Relaxed structures: Ga5AlN5P

The amount of C in Ga5AlN5P was varied, by putting it in place of one N atom (site 4 of 5) in cells of 36, 24 and 12 atoms. In each cell the atoms and the lattice relaxed.

Ga5AlN5P (Cm), relaxed in r2SCAN:
{"group": "Cm", "cell": {"a": 12.145, "b": 3.277, "c": 7.803, "beta": 105.48}, "sites": [["Al", "2a", 0.3942, 0, 0.272], ["Ga", "2a", 0.0319, 0, 0.5954], ["Ga", "2a", 0.1117, 0, 0.2278], ["Ga", "2a", 0.2305, 0.5, 0.9788], ["Ga", "2a", 0.2878, 0.5, 0.5332], ["Ga", "2a", 0.4426, 0, 0.8905], ["N", "2a", 0.0958, 0.5, 0.08], ["N", "2a", 0.2732, 0, 0.3866], ["N", "2a", 0.3259, 0, 0.0287], ["N", "2a", 0.4244, 0.5, 0.7403], ["N", "2a", 0.4779, 0.5, 0.3349], ["P", "2a", 0.1542, 0.5, 0.682]]}

Ga5AlN5P (Cm), relaxed in PBEsol:
{"group": "Cm", "cell": {"a": 12.143, "b": 3.273, "c": 7.807, "beta": 105.51}, "sites": [["Al", "2a", 0.3945, 0, 0.2721], ["Ga", "2a", 0.0315, 0, 0.5952], ["Ga", "2a", 0.1117, 0, 0.2279], ["Ga", "2a", 0.2305, 0.5, 0.9796], ["Ga", "2a", 0.2877, 0.5, 0.5328], ["Ga", "2a", 0.4426, 0, 0.8902], ["N", "2a", 0.0956, 0.5, 0.0797], ["N", "2a", 0.273, 0, 0.3863], ["N", "2a", 0.3259, 0, 0.0282], ["N", "2a", 0.4241, 0.5, 0.7402], ["N", "2a", 0.4784, 0.5, 0.335], ["P", "2a", 0.1545, 0.5, 0.6826]]}

Ga5AlN5P (Cm), relaxed in HSE06:
{"group": "Cm", "cell": {"a": 12.139, "b": 3.277, "c": 7.8, "beta": 105.41}, "sites": [["Al", "2a", 0.3942, 0, 0.2718], ["Ga", "2a", 0.0318, 0, 0.5953], ["Ga", "2a", 0.1115, 0, 0.2276], ["Ga", "2a", 0.2307, 0.5, 0.9796], ["Ga", "2a", 0.2881, 0.5, 0.5326], ["Ga", "2a", 0.4426, 0, 0.8903], ["N", "2a", 0.0957, 0.5, 0.0801], ["N", "2a", 0.273, 0, 0.3864], ["N", "2a", 0.3258, 0, 0.0288], ["N", "2a", 0.4243, 0.5, 0.7402], ["N", "2a", 0.4778, 0.5, 0.3351], ["P", "2a", 0.1544, 0.5, 0.6822]]}

C substituting for N (site 4 of 5) in Ga5AlN5P (Cm), 6.67% C, relaxed in r2SCAN:
36
Lattice="2.0741 0 -7.5949 -6.1315 4.8317 -0.001 6.1315 4.8317 0.001" pbc="T T T"
Ga 5.353 3.221 -7.477
Ga -0.787 4.835 -7.474
Ga 5.345 6.439 -7.473
Ga 2.541 1.603 -6.772
Ga 2.541 4.84 -6.772
Ga 2.526 8.053 -6.797
N 2.459 3.221 -5.596
N -3.659 4.834 -5.587
N 2.472 6.44 -5.586
P -0.511 1.603 -5.211
P -0.511 4.839 -5.211
P -0.54 8.053 -5.201
Ga 0.881 3.221 -4.503
Ga 7.021 4.821 -4.505
Ga 0.889 6.453 -4.506
Ga 3.695 3.221 -4.009
Ga -2.437 4.836 -4.036
Ga 3.694 6.438 -4.035
N -2.537 3.221 -2.926
N 3.58 4.845 -2.925
N -2.551 6.429 -2.926
N 0.959 3.221 -2.565
N -5.153 4.841 -2.582
N 0.978 6.433 -2.581
Al 1.872 1.606 -2.061
Al 1.872 4.836 -2.061
Al 1.862 8.053 -2.056
Ga -0.896 3.221 -1.726
Ga 5.245 4.81 -1.703
Ga -0.887 6.464 -1.705
N -1.004 1.629 -0.598
N -1.004 4.813 -0.598
C -0.999 8.053 -0.575
N -3.915 3.221 -0.229
N 2.159 4.841 -0.222
N -3.973 6.433 -0.223

C substituting for N (site 4 of 5) in Ga5AlN5P (Cm), 6.67% C, relaxed in PBEsol:
36
Lattice="2.0756 0 -7.5976 -6.1265 4.8257 0.0016 6.1265 4.8257 -0.0016" pbc="T T T"
Ga 5.353 3.217 -7.489
Ga -0.78 4.83 -7.481
Ga 5.346 6.43 -7.482
Ga 2.542 1.6 -6.771
Ga 2.542 4.834 -6.771
Ga 2.528 8.043 -6.796
N 2.464 3.217 -5.598
N -3.65 4.827 -5.587
N 2.477 6.433 -5.589
P -0.512 1.6 -5.218
P -0.512 4.834 -5.218
P -0.542 8.043 -5.211
Ga 0.884 3.217 -4.505
Ga 7.019 4.813 -4.51
Ga 0.892 6.447 -4.509
Ga 3.696 3.217 -4.009
Ga -2.432 4.83 -4.034
Ga 3.694 6.43 -4.035
N -2.532 3.217 -2.921
N 3.583 4.839 -2.923
N -2.544 6.42 -2.921
N 0.953 3.217 -2.567
N -5.156 4.835 -2.583
N 0.971 6.425 -2.584
Al 1.869 1.605 -2.063
Al 1.869 4.83 -2.063
Al 1.856 8.043 -2.056
Ga -0.894 3.217 -1.727
Ga 5.242 4.804 -1.708
Ga -0.884 6.456 -1.706
N -1 1.626 -0.596
N -1 4.808 -0.596
C -0.995 8.043 -0.573
N -3.914 3.217 -0.222
N 2.156 4.834 -0.219
N -3.971 6.426 -0.217

C substituting for N (site 4 of 5) in Ga5AlN5P (Cm), 6.67% C, relaxed in HSE06:
36
Lattice="2.0693 0 -7.598 -6.1321 4.8284 -0.005 6.1321 4.8284 0.005" pbc="T T T"
Ga 5.347 3.219 -7.487
Ga -0.791 4.833 -7.488
Ga 5.341 6.434 -7.483
Ga 2.537 1.601 -6.772
Ga 2.537 4.836 -6.772
Ga 2.523 8.047 -6.796
N 2.457 3.219 -5.596
N -3.661 4.832 -5.59
N 2.471 6.434 -5.585
P -0.52 1.602 -5.219
P -0.52 4.836 -5.219
P -0.548 8.047 -5.209
Ga 0.881 3.219 -4.504
Ga 7.021 4.818 -4.502
Ga 0.889 6.449 -4.507
Ga 3.687 3.219 -4.004
Ga -2.446 4.832 -4.034
Ga 3.686 6.434 -4.029
N -2.538 3.219 -2.926
N 3.58 4.842 -2.922
N -2.552 6.424 -2.927
N 0.958 3.219 -2.568
N -5.155 4.838 -2.59
N 0.977 6.428 -2.585
Al 1.871 1.605 -2.06
Al 1.871 4.832 -2.06
Al 1.858 8.047 -2.053
Ga -0.896 3.219 -1.726
Ga 5.246 4.808 -1.7
Ga -0.886 6.458 -1.705
N -1.002 1.629 -0.599
N -1.002 4.809 -0.599
C -0.995 8.047 -0.575
N -3.914 3.219 -0.233
N 2.159 4.838 -0.222
N -3.973 6.429 -0.227

C substituting for N (site 4 of 5) in Ga5AlN5P (Cm), 10% C, relaxed in r2SCAN:
24
Lattice="-6.1593 1.6019 -0.0058 -0.0004 6.4062 0.0002 2.0776 -3.2034 -7.6204" pbc="T T T"
Ga -0.796 -1.603 -7.517
Ga -0.78 1.604 -7.526
Ga -3.619 -0.003 -6.81
Ga -3.63 3.205 -6.828
N -3.684 1.593 -5.607
N -3.68 4.812 -5.595
P -0.533 -1.6 -5.236
P -0.558 1.6 -5.236
Ga 0.91 0.012 -4.513
Ga 0.907 3.191 -4.511
Ga -2.462 1.595 -4.039
Ga -2.455 4.811 -4.03
N -2.568 0.009 -2.93
N -2.556 3.193 -2.94
N -5.184 1.615 -2.603
N -5.177 4.792 -2.601
Al -4.27 3.201 -2.075
Al -4.292 6.409 -2.061
Ga -0.898 -0.019 -1.708
Ga -0.889 3.222 -1.71
N -1.013 1.603 -0.599
C -0.999 4.802 -0.577
N -3.993 3.196 -0.231
N -3.964 6.415 -0.226

C substituting for N (site 4 of 5) in Ga5AlN5P (Cm), 10% C, relaxed in PBEsol:
24
Lattice="-6.1538 1.5997 -0.003 -0.0004 6.3973 0.0002 2.0792 -3.199 -7.6243" pbc="T T T"
Ga -0.789 -1.6 -7.524
Ga -0.774 1.601 -7.537
Ga -3.613 -0.003 -6.807
Ga -3.623 3.201 -6.825
N -3.673 1.591 -5.608
N -3.669 4.805 -5.595
P -0.535 -1.597 -5.244
P -0.56 1.597 -5.248
Ga 0.912 0.013 -4.517
Ga 0.909 3.185 -4.515
Ga -2.456 1.592 -4.037
Ga -2.45 4.805 -4.027
N -2.561 0.01 -2.924
N -2.548 3.189 -2.935
N -5.187 1.613 -2.603
N -5.18 4.785 -2.601
Al -4.268 3.197 -2.074
Al -4.293 6.4 -2.059
Ga -0.895 -0.02 -1.71
Ga -0.886 3.218 -1.712
N -1.008 1.601 -0.596
C -0.994 4.796 -0.574
N -3.991 3.192 -0.225
N -3.962 6.406 -0.219

C substituting for N (site 4 of 5) in Ga5AlN5P (Cm), 10% C, relaxed in HSE06:
24
Lattice="-6.1576 1.6024 -0.0093 -0.0003 6.4084 0.0003 2.0727 -3.2046 -7.6213" pbc="T T T"
Ga -0.8 -1.603 -7.528
Ga -0.787 1.604 -7.538
Ga -3.622 -0.003 -6.811
Ga -3.631 3.207 -6.827
N -3.684 1.593 -5.609
N -3.68 4.815 -5.597
P -0.541 -1.601 -5.242
P -0.565 1.6 -5.242
Ga 0.907 0.012 -4.514
Ga 0.905 3.192 -4.512
Ga -2.47 1.596 -4.036
Ga -2.463 4.813 -4.026
N -2.568 0.01 -2.93
N -2.555 3.194 -2.94
N -5.183 1.616 -2.609
N -5.176 4.793 -2.606
Al -4.27 3.202 -2.077
Al -4.295 6.411 -2.062
Ga -0.896 -0.018 -1.709
Ga -0.888 3.221 -1.711
N -1.01 1.604 -0.599
C -0.995 4.804 -0.577
N -3.991 3.196 -0.234
N -3.961 6.418 -0.229

C substituting for N (site 4 of 5) in Ga5AlN5P (Cm), 20% C, relaxed in r2SCAN:
12
Lattice="0 -3.1567 0 -6.2171 1.5783 -0.0134 2.0876 0 -7.6972" pbc="T T T"
Ga -0.817 -1.578 -7.597
Ga -3.662 0 -6.887
N -3.709 -1.578 -5.637
P -0.575 -1.578 -5.293
Ga 0.931 0 -4.562
Ga -2.49 -1.578 -4.081
N -2.59 0 -2.962
N -5.229 -1.578 -2.66
Al -4.317 0 -2.085
Ga -0.895 0 -1.794
C -1.019 -1.578 -0.55
N -4.033 0 -0.236

C substituting for N (site 4 of 5) in Ga5AlN5P (Cm), 20% C, relaxed in PBEsol:
12
Lattice="0 -3.1482 0 -6.213 1.5741 -0.0118 2.0882 0 -7.7005" pbc="T T T"
Ga -0.81 -1.574 -7.609
Ga -3.659 0 -6.887
N -3.7 -1.574 -5.638
P -0.58 -1.574 -5.305
Ga 0.933 0 -4.565
Ga -2.486 -1.574 -4.078
N -2.585 0 -2.954
N -5.235 -1.574 -2.662
Al -4.317 0 -2.084
Ga -0.892 0 -1.793
C -1.014 -1.574 -0.548
N -4.033 0 -0.231

C substituting for N (site 4 of 5) in Ga5AlN5P (Cm), 20% C, relaxed in HSE06:
12
Lattice="0 -3.1611 0 -6.2131 1.5805 -0.0167 2.0823 0 -7.6982" pbc="T T T"
Ga -0.824 -1.581 -7.606
Ga -3.66 0 -6.885
N -3.707 -1.581 -5.639
P -0.58 -1.581 -5.297
Ga 0.927 0 -4.565
Ga -2.495 -1.581 -4.079
N -2.589 0 -2.963
N -5.228 -1.581 -2.667
Al -4.317 0 -2.087
Ga -0.893 0 -1.799
C -1.015 -1.581 -0.547
N -4.03 0 -0.24
